Crystal record: TiWC (P3m1)

This crystal was built from TiMoC (P3m1; itself made from Nb2C by substitution) by replacing Mo by W.

Method
Structure relaxed by PBEsol in the program VASP. Also run on that structure: r2SCAN+rVV10 (VASP). Relaxed separately: the machine-learned potential PET-OMat-S.

Computing times, on virtual CPUs of a shared server
Method | k-points | One run
PBEsol (VASP) | 14×14×7 | 2 min on 1 CPU
r2SCAN+rVV10 (VASP) | 14×14×7 | 8 min on 1 CPU
PET-OMat-S | n/a | under 1 s on 1 CPU
One run is the wall time to compute the 3-atom cell from scratch, at fixed geometry with those k-points, plus any analysis of its bands, orbitals and charges, which differs between methods.

The density of states is a broadened average over interpolated bands, and can be 20% or more from the value at the Fermi level itself. The formation energy's elemental references include diamond-cubic C. The Fermi velocity is from interpolated bands, which at times puts it 10 to 20% too low.

Structure
The crystal is trigonal (P3m1). Its primitive cell in POSCAR format:
TiWC
1.0
2.9832 0 0
-1.4916 -2.5836 0
0 0 -4.7924
C Ti W
1 1 1
Direct
0 0 0.9974
0.6667 0.3333 0.7479
0.3333 0.6667 0.2547

Properties
Formation energy (eV/atom): PBEsol gives −0.516, PET-OMat-S gives −0.503
Volume per atom (Å³): PBEsol gives 12.31, PET-OMat-S gives 12.66
Bulk modulus (GPa): PET-OMat-S gives 223
Density of states at E_F (states/eV per atom): PBEsol gives 0.34, r2SCAN+rVV10 gives 0.24
Mean Fermi velocity (10⁵ m/s): PBEsol gives 2.2, r2SCAN+rVV10 gives 2.4

It has no band gap in PBEsol, and the states at the Fermi level are mainly W d and Ti d.

Stability
At 0 K, PET-OMat-S finds no imaginary vibration in a supercell of 24 atoms.